Computed properties of Hg3Zn2CdS3Se3 (Cm)

Hg3Zn2CdS3Se3 was built from MgZnSSe (Cm; itself made from ZnS by substitution) by replacing 33.3% of the Zn by Cd in an ordered pattern, then replacing Mg by Hg.

HSE06: hybrid DFT (VASP), gave the structure
r2SCAN: meta-GGA DFT (VASP), relaxed for itself
MACE-MPA-0: machine-learned potential, relaxed for itself

Computing times, on virtual CPUs of a shared Intel Xeon server
Method | k-points | One run
HSE06 (VASP) | 3×3×2 | 6.5 min on 16 CPUs
r2SCAN (VASP) | 6×6×3 | 5 min on 8 CPUs
MACE-MPA-0 | n/a | under 1 s on 1 CPU
One run is the wall time to compute the 12-atom cell from scratch, at fixed geometry with those k-points, plus any analysis of its bands, orbitals and charges, which differs between methods. Semilocal runs correct the energies, forces and stresses of HSE06 (VASP) for a coarse k-mesh, and a single run's time leaves them out.

Spin-orbit coupling is left out of the properties listed below, though the crystal holds Hg. The formation energy's elemental references include the S8 molecule. The HSE06 k-mesh is coarse, which can put its gap about 0.1 eV off.

The crystal is monoclinic (Cm). Its primitive cell in extended XYZ format, in Å:
12
Lattice="0 -4.1377 0 -7.7269 2.0689 -0.021 2.6414 0 -9.5499" pbc="T T T"
Hg -1.019 0 -2.179
Hg -2.755 -2.069 -5.407
Hg -5.366 0 -2.624
S -3.39 -2.069 -7.926
S 0.198 -2.069 -1.263
S -1.341 0 -4.738
Cd -1.031 -2.069 -8.919
Zn -4.532 0 -8.481
Zn 0.751 0 -5.863
Se -3.365 0 -0.938
Se -5.148 -2.069 -4.247
Se 1.009 -2.069 -7.218

Band gap (eV): HSE06 gives 0.94, r2SCAN gives 0.35
Formation energy (eV/atom): HSE06 gives −0.527, r2SCAN gives −0.509, MACE-MPA-0 gives −0.422
Volume per atom (Å³): HSE06 gives 25.46, r2SCAN gives 25.32, MACE-MPA-0 gives 26.32
Bulk modulus (GPa): MACE-MPA-0 gives 47
Harmonic-mean electron mass (m_e): r2SCAN gives 0.060
Harmonic-mean hole mass (m_e): r2SCAN gives 0.16

In HSE06 the conduction edge is mainly Hg s and S s. PBEsol in the program VASP disagrees on the band gap, giving 0.00 eV.

At 0 K, MACE-MPA-0 finds no imaginary vibration in a supercell of 24 atoms.